Relaxed structures: Au7Al3

One point defect at a time was put into Au7Al3: Au vacancy (7-fold site); Al-on-Au antisite (12-fold site); O interstitial. The perfect cell has 40 atoms. Its lattice was held, and the atoms relaxed.

A neutral Au vacancy (7-fold site) in Au7Al3 (P63mc), 40-atom cell, relaxed in r2SCAN:
39
Lattice="8.3248 0 0 -4.1624 7.2095 0 0 0 11.7717" pbc="T T T"
Al 5.818 1.447 1.106
Al 2.583 1.47 1.121
Al 4.181 4.237 1.121
Au 0.087 1.52 1.835
Au 2.89 6.374 1.835
Au 1.658 3.849 2.099
Au -1.689 3.972 2.064
Au -0.122 6.686 2.064
Au 4.227 2.366 2.893
Al 0 2.988 4.005
Al 1.574 5.715 4.005
Al -1.637 5.752 3.95
Au 1.38 0.807 4.703
Au 6.912 0.816 4.658
Au 4.154 5.611 4.703
Au 4.153 0.466 5.017
Au 2.509 3.358 5.03
Au 5.835 3.38 5.017
Au -0.034 4.826 5.819
Al 5.758 1.482 6.932
Al 2.567 1.48 6.962
Al 4.164 4.246 6.962
Au -0.005 1.611 7.682
Au -2.782 6.412 7.704
Au 2.765 6.409 7.682
Au -1.675 3.85 7.977
Au 1.662 3.847 7.963
Au -0.009 6.735 7.977
Au 4.179 2.394 8.786
Al -0.004 2.964 9.913
Al -1.613 5.738 9.931
Al 1.594 5.731 9.913
Au 6.919 0.812 10.629
Au 1.373 0.802 10.717
Au 4.155 5.619 10.717
Au 2.5 3.363 10.905
Au 4.151 0.467 10.957
Au 5.834 3.381 10.957
Au 0.011 4.8 11.717

A neutral Au vacancy (7-fold site) in Au7Al3 (P63mc), 40-atom cell, relaxed in PBEsol:
39
Lattice="8.3125 0 0 -4.1563 7.1988 0 0 0 11.5257" pbc="T T T"
Al 2.589 1.439 1.136
Al 5.835 1.43 1.072
Al 4.205 4.237 1.136
Au 0.103 1.502 1.799
Au 2.907 6.359 1.799
Au 1.678 3.83 2.039
Au -1.66 3.9 2.02
Au -0.051 6.687 2.02
Au 4.24 2.351 2.872
Al -1.643 5.748 3.836
Al 0.005 2.991 3.944
Al 1.569 5.699 3.944
Au 6.892 0.82 4.538
Au 1.371 0.805 4.584
Au 4.144 5.609 4.584
Au 4.136 0.445 4.91
Au 2.505 3.353 4.902
Au 5.839 3.394 4.91
Au -0.05 4.828 5.738
Al 2.56 1.486 6.826
Al 5.74 1.485 6.798
Al 4.15 4.239 6.826
Au -0.01 1.61 7.502
Au -2.783 6.406 7.501
Au 2.757 6.403 7.502
Au -1.689 3.844 7.806
Au 1.663 3.839 7.779
Au -0.017 6.74 7.806
Au 4.165 2.394 8.645
Al 0.001 2.973 9.712
Al -1.637 5.744 9.733
Al 1.582 5.711 9.712
Au 6.883 0.825 10.32
Au 1.344 0.811 10.503
Au 4.126 5.629 10.503
Au 4.128 0.458 10.715
Au 2.492 3.36 10.695
Au 5.823 3.395 10.715
Au 0.004 4.797 11.504

A neutral Al-on-Au antisite (12-fold site) in Au7Al3 (P63mc), 40-atom cell, relaxed in r2SCAN:
40
Lattice="8.3248 0 0 -4.1624 7.2095 0 0 0 11.7717" pbc="T T T"
Au 0.087 4.756 0.003
Al 2.591 1.353 0.995
Al 4.286 4.289 0.995
Al 5.781 1.469 1.146
Au 0.099 1.708 1.824
Au 2.733 6.269 1.824
Au -2.824 6.437 1.882
Al 1.706 3.821 2.019
Au -1.657 3.855 2.116
Au -0.004 6.717 2.116
Au 3.992 2.502 2.801
Al -0.102 2.972 4.109
Al -1.619 5.741 4.058
Al 1.538 5.812 4.109
Au 1.372 0.818 4.762
Au 6.92 0.811 4.782
Au 4.14 5.612 4.762
Au 2.345 3.452 4.92
Au 4.132 0.572 4.996
Au 5.732 3.345 4.996
Au -0.091 4.859 5.886
Al 2.571 1.502 6.953
Al 5.74 1.492 6.986
Al 4.147 4.232 6.953
Au 0.007 1.6 7.666
Au -2.751 6.395 7.692
Au 2.781 6.404 7.666
Au 1.671 3.842 7.941
Au -1.687 3.813 7.988
Au 0.017 6.764 7.988
Au 4.143 2.415 8.809
Al 0.029 2.933 9.901
Al -1.533 5.691 9.903
Al 1.637 5.718 9.901
Au 1.456 0.778 10.528
Au 4.217 5.56 10.528
Au 7.005 0.762 10.732
Au 4.229 0.418 10.918
Au 5.915 3.338 10.918
Au 2.496 3.365 10.964

A neutral Al-on-Au antisite (12-fold site) in Au7Al3 (P63mc), 40-atom cell, relaxed in PBEsol:
40
Lattice="8.3125 0 0 -4.1563 7.1988 0 0 0 11.5257" pbc="T T T"
Au 0.121 4.729 0.046
Al 2.535 1.353 0.937
Al 4.252 4.327 0.937
Al 5.726 1.493 1.205
Au 0.058 1.75 1.774
Au 2.67 6.274 1.774
Au -2.893 6.47 1.865
Al 1.717 3.808 1.992
Au -1.694 3.904 2.063
Au -0.071 6.714 2.063
Au 3.935 2.527 2.767
Al -1.661 5.758 4.009
Al -0.111 3.01 4.051
Al 1.494 5.79 4.051
Au 6.864 0.837 4.522
Au 1.327 0.84 4.679
Au 4.092 5.63 4.679
Au 4.097 0.581 4.864
Au 5.701 3.36 4.864
Au 2.33 3.454 4.866
Au -0.127 4.873 5.821
Al 2.596 1.497 6.84
Al 5.773 1.466 6.795
Al 4.157 4.202 6.84
Au 0.038 1.571 7.469
Au -2.695 6.355 7.503
Au 2.815 6.38 7.469
Au -1.677 3.754 7.827
Au 1.67 3.835 7.779
Au 0.067 6.775 7.827
Au 4.179 2.387 8.667
Al 0.027 2.874 9.717
Al -1.454 5.638 9.709
Al 1.681 5.738 9.717
Au 1.526 0.752 10.168
Au 4.268 5.501 10.168
Au 4.277 0.415 10.714
Au 7.096 0.703 10.677
Au 5.935 3.287 10.714
Au 2.483 3.366 10.681
